Relaxed structures: TiAl

In TiAl, every Al atom was replaced by Si, Ge or Ag. Each began in the structure of TiAl, and the atoms and the lattice relaxed within its symmetry.

TiAl (P4/mmm), relaxed in rev-vdW-DF2 (VASP):
{"group": "P4/mmm", "cell": {"a": 2.805, "c": 4.064}, "sites": [["Al", "1d", 0.5, 0.5, 0.5], ["Ti", "1a", 0, 0, 0]]}

TiAl (P4/mmm), relaxed in SG4 (VASP):
{"group": "P4/mmm", "cell": {"a": 2.798, "c": 4.044}, "sites": [["Al", "1d", 0.5, 0.5, 0.5], ["Ti", "1a", 0, 0, 0]]}

TiAl (P4/mmm), relaxed in SCAN (VASP):
{"group": "P4/mmm", "cell": {"a": 2.811, "c": 4.058}, "sites": [["Al", "1d", 0.5, 0.5, 0.5], ["Ti", "1a", 0, 0, 0]]}

TiSi (P4/mmm), unstable to distortion according to a learned potential, relaxed in r2SCAN (our DFT code):
{"group": "P4/mmm", "cell": {"a": 2.739, "c": 3.812}, "sites": [["Si", "1d", 0.5, 0.5, 0.5], ["Ti", "1a", 0, 0, 0]]}

TiSi (P4/mmm), unstable to distortion according to a learned potential, relaxed in PBEsol (our DFT code):
{"group": "P4/mmm", "cell": {"a": 2.724, "c": 3.789}, "sites": [["Si", "1d", 0.5, 0.5, 0.5], ["Ti", "1a", 0, 0, 0]]}

TiSi (P4/mmm), unstable to distortion according to a learned potential, relaxed in SG4 (VASP):
{"group": "P4/mmm", "cell": {"a": 2.725, "c": 3.787}, "sites": [["Si", "1d", 0.5, 0.5, 0.5], ["Ti", "1a", 0, 0, 0]]}

TiSi (P4/mmm), unstable to distortion according to a learned potential, relaxed in SCAN (VASP):
{"group": "P4/mmm", "cell": {"a": 2.749, "c": 3.805}, "sites": [["Si", "1d", 0.5, 0.5, 0.5], ["Ti", "1a", 0, 0, 0]]}

TiSi (P4/mmm), unstable to distortion according to a learned potential, relaxed in HSE06 (our DFT code):
{"group": "P4/mmm", "cell": {"a": 2.736, "c": 3.813}, "sites": [["Si", "1d", 0.5, 0.5, 0.5], ["Ti", "1a", 0, 0, 0]]}

TiSi (P4/mmm), unstable to distortion according to a learned potential, relaxed in rev-vdW-DF2 (CP2K):
{"group": "P4/mmm", "cell": {"a": 2.751, "c": 3.809}, "sites": [["Si", "1d", 0.5, 0.5, 0.5], ["Ti", "1a", 0, 0, 0]]}

TiGe (P4/mmm), unstable to distortion according to a learned potential, relaxed in r2SCAN (our DFT code):
{"group": "P4/mmm", "cell": {"a": 2.871, "c": 3.808}, "sites": [["Ge", "1d", 0.5, 0.5, 0.5], ["Ti", "1a", 0, 0, 0]]}

TiGe (P4/mmm), unstable to distortion according to a learned potential, relaxed in PBEsol (our DFT code):
{"group": "P4/mmm", "cell": {"a": 2.849, "c": 3.778}, "sites": [["Ge", "1d", 0.5, 0.5, 0.5], ["Ti", "1a", 0, 0, 0]]}

TiGe (P4/mmm), unstable to distortion according to a learned potential, relaxed in SG4 (VASP):
{"group": "P4/mmm", "cell": {"a": 2.847, "c": 3.781}, "sites": [["Ge", "1d", 0.5, 0.5, 0.5], ["Ti", "1a", 0, 0, 0]]}

TiGe (P4/mmm), unstable to distortion according to a learned potential, relaxed in SCAN (VASP):
{"group": "P4/mmm", "cell": {"a": 2.863, "c": 3.79}, "sites": [["Ge", "1d", 0.5, 0.5, 0.5], ["Ti", "1a", 0, 0, 0]]}

TiGe (P4/mmm), unstable to distortion according to a learned potential, relaxed in HSE06 (our DFT code):
{"group": "P4/mmm", "cell": {"a": 2.838, "c": 3.852}, "sites": [["Ge", "1d", 0.5, 0.5, 0.5], ["Ti", "1a", 0, 0, 0]]}

TiGe (P4/mmm), unstable to distortion according to a learned potential, relaxed in rev-vdW-DF2 (CP2K):
{"group": "P4/mmm", "cell": {"a": 2.896, "c": 3.817}, "sites": [["Ge", "1d", 0.5, 0.5, 0.5], ["Ti", "1a", 0, 0, 0]]}

TiAg (P4/mmm), relaxed in r2SCAN (our DFT code):
{"group": "P4/mmm", "cell": {"a": 2.803, "c": 4.27}, "sites": [["Ag", "1d", 0.5, 0.5, 0.5], ["Ti", "1a", 0, 0, 0]]}

TiAg (P4/mmm), relaxed in rev-vdW-DF2 (VASP):
{"group": "P4/mmm", "cell": {"a": 2.789, "c": 4.269}, "sites": [["Ag", "1d", 0.5, 0.5, 0.5], ["Ti", "1a", 0, 0, 0]]}

TiAg (P4/mmm), relaxed in SG4 (VASP):
{"group": "P4/mmm", "cell": {"a": 2.777, "c": 4.23}, "sites": [["Ag", "1d", 0.5, 0.5, 0.5], ["Ti", "1a", 0, 0, 0]]}

TiAg (P4/mmm), relaxed in SCAN (VASP):
{"group": "P4/mmm", "cell": {"a": 2.828, "c": 4.155}, "sites": [["Ag", "1d", 0.5, 0.5, 0.5], ["Ti", "1a", 0, 0, 0]]}

TiAg (P4/mmm), relaxed in HSE06 (our DFT code):
{"group": "P4/mmm", "cell": {"a": 2.843, "c": 4.198}, "sites": [["Ag", "1d", 0.5, 0.5, 0.5], ["Ti", "1a", 0, 0, 0]]}

TiSi (P4/mmm), held on the lattice of TiAl, relaxed in r2SCAN (our DFT code):
{"group": "P4/mmm", "cell": {"a": 2.81, "c": 4.066}, "sites": [["Si", "1d", 0.5, 0.5, 0.5], ["Ti", "1a", 0, 0, 0]]}

TiSi (P4/mmm), held on the lattice of TiAl, relaxed in PBEsol (our DFT code):
{"group": "P4/mmm", "cell": {"a": 2.794, "c": 4.041}, "sites": [["Si", "1d", 0.5, 0.5, 0.5], ["Ti", "1a", 0, 0, 0]]}

TiSi (P4/mmm), held on the lattice of TiAl, relaxed in SG4 (VASP):
{"group": "P4/mmm", "cell": {"a": 2.798, "c": 4.044}, "sites": [["Si", "1d", 0.5, 0.5, 0.5], ["Ti", "1a", 0, 0, 0]]}

TiSi (P4/mmm), held on the lattice of TiAl, relaxed in SCAN (VASP):
{"group": "P4/mmm", "cell": {"a": 2.811, "c": 4.058}, "sites": [["Si", "1d", 0.5, 0.5, 0.5], ["Ti", "1a", 0, 0, 0]]}

TiSi (P4/mmm), held on the lattice of TiAl, relaxed in HSE06 (our DFT code):
{"group": "P4/mmm", "cell": {"a": 2.808, "c": 4.065}, "sites": [["Si", "1d", 0.5, 0.5, 0.5], ["Ti", "1a", 0, 0, 0]]}

TiSi (P4/mmm), held on the lattice of TiAl, relaxed in rev-vdW-DF2 (CP2K):
{"group": "P4/mmm", "cell": {"a": 2.81, "c": 4.08}, "sites": [["Si", "1d", 0.5, 0.5, 0.5], ["Ti", "1a", 0, 0, 0]]}
